Computed properties of GaPTe2 (R-3m)

GaPTe2 was built from GaBiTe2 (R-3m) by replacing Bi by P.

Method
We optimised the atoms and lattice with plane-wave r2SCAN in VASP, keeping the symmetry. For comparison we relaxed it with PBEsol (VASP), the machine-learned potential PET-OMat-S and AM05 (Quantum ESPRESSO).

Computing times, on virtual CPUs of a shared Intel Xeon server
Method | k-points | One run
r2SCAN (VASP) | 11×11×11 | not given
PBEsol (VASP) | 11×11×11 | not given
AM05 (Quantum ESPRESSO) | 11×11×11 | 1.9 min on 4 CPUs
HSE06 (VASP) | 6×6×6 | not given
PET-OMat-S | n/a | under 1 s on 1 CPU
One run is the wall time to compute the 4-atom cell from scratch, at fixed geometry with those k-points, plus any analysis of its bands, orbitals and charges, which differs between methods.

A machine-learned potential finds that this structure, once disturbed, distorts and gains at least 10 meV per atom. The formation energy's elemental references include orthorhombic P. Optical values are for the mean permittivity over polarisations, from direct transitions, broadened by 0.1 eV or more, and lack excitons, local fields and phonons. They have a k-mesh of their own (20×20×20), which can leave them a few per cent off. Free electrons have Gaussian fillings of 0.2 eV here, and an assumed damping of 0.1 eV. In tests on known metals, the reflectance of orange or red light was typically 5 points off, but up to 30 in coloured ones such as copper and gold. In tests on known crystals, the index and extinction at 193 nm were typically 0.1 off, and at times 0.6. The density of states is a broadened average over interpolated bands, and can be 20% or more from the value at the Fermi level itself.

Structure
Trigonal, R-3m (No. 166, hexagonal axes), with a = 4.092 Å, c = 20.232 Å
Ga 3b (0, 0, 1/2)
Te 6c (0, 0, 0.2535)
P 3a (0, 0, 0)

Stability
At 0 K, PBEsol finds it unstable, with imaginary vibration at the zone centre (down to 112i cm⁻¹). In r2SCAN it is unstable against its elements.

Properties
Property | r2SCAN | PBEsol | PET-OMat-S | AM05
Formation energy (eV/atom) | 0.100 | 0.026 | 0.029 | 0.030
Volume per atom (Å³) | 24.44 | 23.76 | 24.72 | 23.66
Reflectance at 589 nm (%) | 80.5 | 83.6 | n/a | n/a
Refractive index at 589 nm | 2.33 | 2.00 | n/a | n/a
Extinction coefficient at 193 nm | 1.76 | 1.98 | n/a | n/a
Bulk modulus (GPa) | n/a | 52 | 58 | n/a
Density of states at E_F (states/eV per atom) | 0.24 | 0.24 | n/a | 0.25
Shear modulus (GPa) | n/a | 34 | 26 | n/a
Debye temperature from elasticity (K) | n/a | 269 | 238 | n/a

It has no band gap in r2SCAN, and the states at the Fermi level are mainly P p and Te p.